Relaxed structures: BaV3O8

In BaV3O8, one O atom in 32 (site 3 of 6) was replaced by N, F or S. All runs used one cell of 48 atoms, in which the atoms and the lattice relaxed.

BaV3O8 (P21/m), spin-polarized, relaxed in HSE12:
{"group": "P2_1/m", "cell": {"a": 7.437, "b": 5.514, "c": 8.273, "beta": 107.27}, "sites": [["Ba", "2e", 0.2163, 0.75, 0.3968], ["O", "2e", 0.1601, 0.75, 0.063], ["O", "2e", 0.1748, 0.25, 0.5218], ["O", "2e", 0.185, 0.25, 0.1932], ["O", "2e", 0.4275, 0.25, 0.9915], ["O", "4f", 0.1297, 0.001, 0.7742], ["O", "4f", 0.4755, 0.5032, 0.7034], ["V", "2e", 0.0671, 0.75, 0.8614], ["V", "2e", 0.2916, 0.25, 0.7204], ["V", "2e", 0.4163, 0.25, 0.1831]]}

N substituting for O (site 3 of 6) in BaV3O8 (P21/m), 1 in 32, spin-polarized, relaxed in r2SCAN:
48
Lattice="-7.3928 5.5065 0.0156 -7.3928 -5.5065 0.0156 4.9663 0 7.9131" pbc="T T T"
O -3.193 -1.377 0.091
O -10.587 -1.377 0.164
O -6.375 4.13 0.534
O -6.361 -1.377 0.575
V -8.235 -4.145 1.091
V -8.235 1.392 1.091
O -6.492 -4.147 1.526
V -4.737 -4.129 1.456
O -6.492 1.394 1.526
V -4.737 1.376 1.456
O -8.924 -2.748 1.789
O -8.924 -0.005 1.789
O -1.536 -0.022 1.807
O -8.929 2.775 1.823
V -10.22 -1.377 2.221
V -2.831 -1.377 2.24
O -4.216 -2.751 2.387
O -11.612 0.006 2.402
O -4.216 -0.003 2.387
O -4.22 2.747 2.386
Ba -6.772 -1.377 3.182
Ba -6.75 4.13 3.178
O -9.777 -1.377 3.801
O -2.396 -1.377 3.816
O -7.389 1.375 4.1
O 0.004 1.378 4.084
Ba -3.095 -4.028 4.805
Ba -3.095 1.275 4.805
O 1.774 -0.009 5.545
O -5.612 -2.78 5.566
O -5.612 0.027 5.566
O -5.619 2.762 5.561
V -6.996 1.373 5.687
V 0.397 1.38 5.672
O -0.883 -2.8 6.138
O -0.883 0.047 6.138
O -0.879 2.734 6.138
O -8.271 0.019 6.153
N -3.329 -1.377 6.42
O -3.32 4.13 6.36
V -5.063 -1.377 6.513
V -5.074 4.13 6.483
V -1.589 4.13 6.832
V -1.593 -1.377 6.862
O -3.497 -4.202 7.399
O -3.497 1.448 7.399
O -6.584 1.378 7.866
O 0.809 1.376 7.85

N substituting for O (site 3 of 6) in BaV3O8 (P21/m), 1 in 32, spin-polarized, relaxed in PBEsol:
48
Lattice="-7.3656 5.4772 0.0409 -7.3656 -5.4772 0.0409 4.9208 0 7.8401" pbc="T T T"
O -3.185 -1.369 0.111
O -10.545 -1.369 0.202
O -6.357 -1.369 0.618
O -6.359 4.108 0.569
V -8.194 -4.12 1.115
V -8.194 1.382 1.115
V -4.704 -4.108 1.469
V -4.704 1.37 1.469
O -6.457 -4.124 1.554
O -6.457 1.385 1.554
O -8.9 -2.725 1.807
O -8.9 -0.014 1.807
O -1.534 -0.032 1.794
O -8.9 2.771 1.835
V -2.801 -1.369 2.247
V -10.168 -1.369 2.262
O -4.169 -2.73 2.401
O -11.545 -0.004 2.443
O -4.169 -0.009 2.401
O -4.179 2.742 2.402
Ba -6.766 -1.369 3.186
Ba -6.722 4.108 3.17
O -9.7 -1.369 3.837
O -2.348 -1.369 3.825
O -0.062 1.37 4.021
O -7.427 1.369 4.062
Ba -3.111 -3.971 4.801
Ba -3.111 1.232 4.801
O -5.633 -2.768 5.518
O -5.633 0.03 5.518
O 1.712 -0.004 5.479
O -5.653 2.743 5.52
V -7.015 1.367 5.649
V 0.35 1.372 5.609
O -0.911 -2.794 6.106
O -8.261 0.027 6.14
O -0.911 0.055 6.106
O -0.896 2.712 6.099
O -3.345 4.108 6.311
N -3.349 -1.369 6.361
V -5.096 4.108 6.447
V -5.086 -1.369 6.47
V -1.621 -1.369 6.825
V -1.619 4.108 6.788
O -3.508 -4.172 7.346
O -3.508 1.434 7.346
O -6.582 1.367 7.825
O 0.784 1.371 7.784

F substituting for O (site 3 of 6) in BaV3O8 (P21/m), 1 in 32, spin-polarized, relaxed in r2SCAN:
48
Lattice="-7.4213 5.5318 -0.0344 -7.4213 -5.5318 -0.0344 5.0375 0 7.8875" pbc="T T T"
O -3.346 -1.383 0.043
O -10.528 -1.383 0.195
O -6.217 4.149 0.476
O -6.442 -1.383 0.564
V -8.269 -4.092 1.035
V -8.269 1.326 1.035
V -4.765 -4.149 1.405
V -4.765 1.383 1.405
O -6.523 -4.139 1.453
O -6.523 1.373 1.453
O -1.527 -0.029 1.622
O -8.949 2.795 1.588
O -8.952 -2.784 1.899
O -8.952 0.018 1.899
V -2.824 -1.383 2.148
V -10.299 -1.383 2.211
O -4.218 -2.777 2.314
O -11.694 0.023 2.322
O -4.218 0.011 2.314
O -4.273 2.743 2.357
Ba -6.773 4.149 3.075
Ba -6.775 -1.383 3.195
O -2.372 -1.383 3.731
O -9.982 -1.383 3.838
O -7.415 1.501 4.029
O 0.006 1.265 4.063
Ba -3.05 -4.188 4.656
Ba -3.05 1.422 4.656
O -5.58 -2.778 5.387
O -5.58 0.012 5.387
O 1.902 -0.004 5.508
O -5.52 2.77 5.473
V -6.929 1.378 5.591
V 0.492 1.388 5.626
O -8.272 0.008 5.998
O -0.85 2.757 6.032
O -0.805 -2.761 6.171
F -3.28 -1.383 6.219
O -0.805 -0.005 6.171
V -5.05 4.149 6.412
V -5.191 -1.383 6.451
O -3.293 4.149 6.513
V -1.506 -1.383 6.832
V -1.519 4.149 6.775
O -3.437 -3.903 7.313
O -3.437 1.137 7.313
O -6.559 1.338 7.732
O 0.862 1.428 7.767

F substituting for O (site 3 of 6) in BaV3O8 (P21/m), 1 in 32, spin-polarized, relaxed in PBEsol (doubtful):
48
Lattice="-7.3908 5.5015 0.0221 -7.3908 -5.5015 0.0221 4.9572 0 7.7802" pbc="T T T"
O -3.284 -1.375 0.106
O -10.644 -1.375 0.182
O -6.276 -1.375 0.607
O -6.265 4.126 0.577
V -8.245 -4.093 1.068
V -8.245 1.342 1.068
O -6.505 -4.1 1.486
V -4.742 -4.118 1.452
O -6.505 1.349 1.486
V -4.742 1.367 1.452
O -1.542 -0.029 1.683
O -8.933 2.78 1.705
O -8.946 -2.723 1.834
O -8.946 -0.027 1.834
V -2.816 -1.375 2.209
V -10.253 -1.375 2.267
O -4.188 -2.758 2.388
O -11.614 0.004 2.414
O -4.188 0.007 2.388
O -4.223 2.747 2.392
Ba -6.784 4.126 3.13
Ba -6.799 -1.375 3.17
O -2.356 -1.375 3.793
O -9.829 -1.375 3.868
O -0.033 1.342 3.968
O -7.424 1.408 3.991
Ba -3.023 -4.252 4.652
Ba -3.023 1.502 4.652
O 1.785 0.003 5.427
O -5.605 2.747 5.45
O -5.688 -2.73 5.465
O -5.688 -0.021 5.465
V -6.99 1.378 5.58
V 0.401 1.373 5.558
O -8.291 0.039 6.042
O -0.9 2.711 6.02
O -0.843 -2.776 6.059
O -0.843 0.025 6.059
F -3.308 -1.375 6.246
V -5.175 -1.375 6.412
V -5.095 4.126 6.391
O -3.327 4.126 6.372
V -1.572 4.126 6.747
V -1.497 -1.375 6.772
O -3.498 -3.973 7.227
O -3.498 1.223 7.227
O -6.585 1.369 7.733
O 0.806 1.381 7.711

F substituting for O (site 3 of 6) in BaV3O8 (P21/m), 1 in 32, spin-polarized, relaxed in HSE06:
48
Lattice="-7.451 5.5355 -0.0207 -7.451 -5.5355 -0.0207 5.0429 0 7.9399" pbc="T T T"
O -3.274 -1.384 0.033
O -10.578 -1.384 0.178
O -6.456 -1.384 0.54
O -6.328 4.152 0.451
V -8.277 -4.118 1.084
V -8.277 1.35 1.084
V -4.785 -4.154 1.432
V -4.785 1.386 1.432
O -6.536 -4.151 1.521
O -6.536 1.383 1.521
O -1.509 -0.019 1.693
O -8.96 2.787 1.673
O -8.954 -2.783 1.875
O -8.954 0.015 1.875
V -10.31 -1.384 2.212
V -2.83 -1.384 2.183
O -4.237 -2.785 2.312
O -11.721 0.027 2.333
O -4.237 0.017 2.312
O -4.27 2.741 2.354
Ba -6.79 4.152 3.078
Ba -6.763 -1.384 3.193
O -9.993 -1.384 3.813
O -2.442 -1.384 3.76
O -0.018 1.263 4.137
O -7.469 1.504 4.117
Ba -3.109 -4.213 4.735
Ba -3.109 1.445 4.735
O -5.614 -2.79 5.441
O -5.614 0.022 5.441
O -5.567 2.781 5.548
O 1.884 -0.013 5.568
V -6.982 1.379 5.655
V 0.469 1.389 5.676
O -8.328 -0.006 6.071
O -0.877 2.773 6.092
O -0.857 -2.751 6.221
O -0.857 -0.017 6.221
F -3.333 -1.384 6.332
V -5.263 -1.384 6.501
V -5.074 4.152 6.458
O -3.321 4.152 6.466
V -1.559 4.152 6.806
V -1.539 -1.384 6.879
O -3.418 -3.994 7.423
O -3.418 1.226 7.423
O -6.649 1.349 7.829
O 0.803 1.419 7.85

F substituting for O (site 3 of 6) in BaV3O8 (P21/m), 1 in 32, spin-polarized, relaxed in HSE12:
48
Lattice="-7.4333 5.5232 -0.0249 -7.4333 -5.5232 -0.0249 5.0354 0 7.9198" pbc="T T T"
O -3.271 -1.381 0.031
O -10.547 -1.381 0.175
O -6.306 4.142 0.446
O -6.449 -1.381 0.534
V -8.259 -4.106 1.075
V -8.259 1.344 1.075
V -4.775 -4.145 1.422
V -4.775 1.384 1.422
O -6.521 -4.141 1.507
O -6.521 1.379 1.507
O -1.504 -0.018 1.682
O -8.938 2.779 1.657
O -8.934 -2.779 1.872
O -8.934 0.017 1.872
V -10.289 -1.381 2.203
V -2.825 -1.381 2.17
O -4.23 -2.78 2.299
O -11.698 0.028 2.318
O -4.23 0.019 2.299
O -4.264 2.733 2.343
Ba -6.776 4.142 3.071
Ba -6.751 -1.381 3.187
O -2.436 -1.381 3.742
O -9.978 -1.381 3.801
O -0.01 1.259 4.127
O -7.444 1.503 4.102
Ba -3.092 -4.199 4.713
Ba -3.092 1.438 4.713
O -5.593 -2.783 5.424
O -5.593 0.022 5.424
O -5.544 2.777 5.53
O 1.889 -0.015 5.555
V -6.957 1.376 5.637
V 0.477 1.385 5.661
O -8.304 -0.007 6.048
O -0.87 2.769 6.073
O -0.852 -2.743 6.204
O -0.852 -0.018 6.204
F -3.319 -1.381 6.306
V -5.055 4.142 6.439
V -5.244 -1.381 6.481
O -3.308 4.142 6.459
V -1.548 4.142 6.788
V -1.533 -1.381 6.859
O -3.408 -3.974 7.401
O -3.408 1.213 7.401
O -6.627 1.345 7.801
O 0.807 1.416 7.826

S substituting for O (site 3 of 6) in BaV3O8 (P21/m), 1 in 32, spin-polarized, relaxed in r2SCAN:
48
Lattice="-7.5864 5.5415 0.0932 -7.5864 -5.5415 0.0932 5.0142 0 7.8918" pbc="T T T"
O -3.273 -1.385 0.075
O -11.001 -1.385 0.287
O -6.563 4.156 0.574
O -6.444 -1.385 0.822
V -8.391 -4.144 1.164
V -8.391 1.373 1.164
V -4.864 -4.151 1.562
V -4.864 1.38 1.562
O -6.645 -4.147 1.699
O -1.525 -0.01 1.683
O -6.645 1.376 1.699
O -9.155 -2.757 1.841
O -9.155 -0.014 1.841
O -9.111 2.781 1.777
V -2.841 -1.385 2.197
V -10.485 -1.385 2.324
O -4.238 -2.791 2.439
O -4.238 0.02 2.439
O -4.312 2.762 2.464
O -11.898 0.009 2.558
Ba -6.987 4.156 3.191
Ba -7.118 -1.385 3.321
O -2.232 -1.385 3.71
O -10.013 -1.385 3.906
O -0.22 1.281 4.167
O -7.806 1.489 4.26
Ba -3.149 -4.259 4.772
Ba -3.149 1.488 4.772
O 1.738 0.002 5.547
O -5.849 2.769 5.64
O -6.064 -2.751 5.655
O -6.064 -0.02 5.655
V 0.279 1.358 5.727
V -7.308 1.413 5.82
S -3.487 -1.385 6.121
O -1.066 2.749 6.171
O -8.653 0.022 6.264
O -0.863 -2.781 6.383
O -0.863 0.01 6.383
O -3.52 4.156 6.38
V -5.292 4.156 6.522
V -5.587 -1.385 6.594
V -1.768 4.156 6.856
V -1.503 -1.385 7.087
O -3.52 -4.155 7.434
O -3.52 1.384 7.434
O 0.701 1.429 7.92
O -6.886 1.342 8.014

S substituting for O (site 3 of 6) in BaV3O8 (P21/m), 1 in 32, spin-polarized, relaxed in PBEsol:
48
Lattice="-7.5607 5.4988 0.1179 -7.5607 -5.4988 0.1179 4.9707 0 7.8203" pbc="T T T"
O -3.271 -1.375 0.091
O -10.909 -1.375 0.35
O -6.531 4.124 0.607
O -6.508 -1.375 0.838
V -8.343 -4.098 1.19
V -8.343 1.348 1.19
V -4.828 -4.114 1.576
O -1.511 -0.027 1.648
V -4.828 1.365 1.576
O -6.61 -4.107 1.746
O -6.61 1.358 1.746
O -9.072 2.777 1.766
O -9.129 -2.73 1.891
O -9.129 -0.019 1.891
V -2.793 -1.375 2.198
O -4.166 -2.758 2.441
V -10.438 -1.375 2.371
O -4.166 0.009 2.441
O -4.262 2.748 2.478
O -11.822 0.002 2.596
Ba -6.982 4.124 3.179
Ba -7.137 -1.375 3.327
O -2.163 -1.375 3.709
O -9.953 -1.375 3.959
O -0.286 1.266 4.113
O -7.847 1.484 4.231
Ba -3.129 -4.241 4.752
Ba -3.129 1.491 4.752
O 1.668 0.012 5.488
O -6.115 -2.738 5.63
O -6.115 -0.011 5.63
O -5.893 2.738 5.606
V 0.232 1.342 5.671
V -7.328 1.408 5.789
S -3.523 -1.375 5.977
O -1.093 2.71 6.137
O -0.899 -2.77 6.339
O -8.654 0.039 6.255
O -0.899 0.021 6.339
O -3.546 4.124 6.345
V -5.32 4.124 6.488
V -5.601 -1.375 6.566
V -1.797 4.124 6.817
V -1.58 -1.375 7.024
O -3.513 -4.073 7.383
O -3.513 1.323 7.383
O 0.663 1.42 7.851
O -6.898 1.329 7.969

S substituting for O (site 3 of 6) in BaV3O8 (P21/m), 1 in 32, spin-polarized, relaxed in HSE06:
48
Lattice="-7.611 5.5444 0.1204 -7.611 -5.5444 0.1204 5.003 0 7.9523" pbc="T T T"
O -3.256 -1.386 0.062
O -4.378 1.44 0.074
O -11.989 1.332 0.195
O -10.885 -1.386 0.296
O -6.586 4.158 0.568
O -6.667 -1.386 0.784
V -8.39 -4.118 1.222
V -8.39 1.346 1.222
V -4.878 -4.155 1.605
O -1.488 0.003 1.643
V -4.878 1.383 1.605
O -6.651 -4.141 1.782
O -6.651 1.369 1.782
O -9.099 2.77 1.764
O -9.157 -2.774 1.946
O -9.157 0.002 1.946
V -2.819 -1.386 2.173
O -4.235 -2.796 2.435
V -10.504 -1.386 2.384
O -4.235 0.024 2.435
O -4.315 2.761 2.481
O -11.926 0.011 2.602
Ba -7.028 4.158 3.195
Ba -7.129 -1.386 3.343
O -2.181 -1.386 3.649
O -10.067 -1.386 3.957
O -0.256 1.262 4.279
O -7.867 1.51 4.399
Ba -3.194 -4.319 4.865
Ba -3.194 1.547 4.865
O 1.718 -0.002 5.633
O -6.135 -2.739 5.78
O -6.135 -0.033 5.78
V 0.229 1.352 5.82
O -5.893 2.774 5.753
V -7.382 1.42 5.94
S -3.533 -1.386 5.97
O -1.135 2.757 6.247
O -8.746 0.015 6.367
O -0.92 -2.761 6.487
O -0.92 -0.011 6.487
O -3.568 4.158 6.46
V -5.339 4.158 6.606
V -5.595 -1.386 6.656
V -1.814 4.158 6.93
V -1.62 -1.386 7.12
O -3.513 -4.062 7.567
O -3.513 1.29 7.567

S substituting for O (site 3 of 6) in BaV3O8 (P21/m), 1 in 32, spin-polarized, relaxed in HSE12:
48
Lattice="-7.5953 5.5327 0.1169 -7.5953 -5.5327 0.1169 4.9959 0 7.9307" pbc="T T T"
O -3.255 -1.383 0.06
O -4.369 1.438 0.07
O -11.965 1.328 0.187
O -10.864 -1.383 0.291
O -6.571 4.15 0.564
O -6.66 -1.383 0.782
V -8.372 -4.108 1.213
V -8.372 1.342 1.213
V -4.869 -4.147 1.596
O -1.483 0.004 1.633
V -4.869 1.38 1.596
O -6.636 -4.131 1.77
O -6.636 1.365 1.77
O -9.078 2.763 1.75
O -9.139 -2.771 1.937
O -9.139 0.005 1.937
V -2.813 -1.383 2.16
O -4.227 -2.793 2.423
V -10.485 -1.383 2.371
O -4.227 0.027 2.423
O -4.31 2.754 2.47
O -11.905 0.012 2.587
Ba -7.012 4.15 3.192
Ba -7.122 -1.383 3.342
O -2.177 -1.383 3.632
O -10.05 -1.383 3.939
O -0.251 1.26 4.27
O -7.846 1.507 4.387
Ba -3.179 -4.307 4.839
Ba -3.179 1.541 4.839
O 1.72 -0.004 5.618
O -5.875 2.771 5.735
O -6.115 -2.731 5.761
O -6.115 -0.035 5.761
V 0.234 1.349 5.807
V -7.362 1.417 5.924
S -3.522 -1.383 5.951
O -1.13 2.754 6.229
O -8.725 0.012 6.346
O -3.558 4.15 6.447
O -0.917 -2.753 6.471
O -0.917 -0.013 6.471
V -5.578 -1.383 6.634
V -5.324 4.15 6.586
V -1.807 4.15 6.911
V -1.615 -1.383 7.103
O -3.5 -4.052 7.543
O -3.5 1.285 7.543
